Ag2TiS3 (Cmc21)

This crystal was derived from Ag2GeS3 (Cmc21) by replacing Ge by Ti.

Structure relaxed by PBEsol in our DFT code. Also run on that structure: G0W0@r2SCAN (VASP). Relaxed separately: the machine-learned potential SevenNet-0.

Computing times, on virtual CPUs of a shared AMD EPYC server
Method | k-points | One run
PBEsol (our DFT code) | 6×6×5 | 2 min on 1 CPU
r2SCAN (our DFT code) | 6×6×5 | 97 s on 1 CPU
HSE06 (VASP) | 3×3×3 | not given
G0W0@r2SCAN (VASP) | 3×3×2 | not given
evGW0@r2SCAN (VASP) | 2×2×2 | not given
SevenNet-0 | n/a | under 1 s on 1 CPU
One run is the wall time to compute the 12-atom cell from scratch, at fixed geometry with those k-points, plus any analysis of its bands, orbitals and charges, which differs between methods.

The G0W0@r2SCAN k-mesh misses a band edge, which was reached by a step of 0.21 eV along the PBEsol bands. The formation energy's elemental references include the S8 molecule.

data_Ag2TiS3
_symmetry_space_group_name_H-M 'Cmc21'
_symmetry_Int_Tables_number 36
_cell_length_a 11.13
_cell_length_b 6.683
_cell_length_c 6.709
_cell_angle_alpha 90
_cell_angle_beta 90
_cell_angle_gamma 90
loop_
_atom_site_label
_atom_site_fract_x
_atom_site_fract_y
_atom_site_fract_z
S1 0 0.6472 0.2073
S2 0.165 0.1545 0.1102
Ti1 0 0.3353 0.0545
Ag1 0.1397 0.1978 0.4654

Ti has 4 S at 2.23 to 2.33 Å; Ag has 4 S at 2.42 to 2.58 Å.

At 0 K, PBEsol finds no imaginary vibration at the zone centre, though SevenNet-0 finds it unstable against strain.

Band gap (eV): PBEsol gives 0.44, G0W0@r2SCAN gives 1.37
Formation energy (eV/atom): PBEsol gives −0.653, SevenNet-0 gives −0.621
Volume per atom (Å³): PBEsol gives 20.79, SevenNet-0 gives 22.92

In PBEsol the gap is indirect; the valence edge is mainly S p and Ag d; the conduction edge is mainly Ti d. The self-consistent evGW0@r2SCAN in the program VASP gives a band gap of 1.57 eV.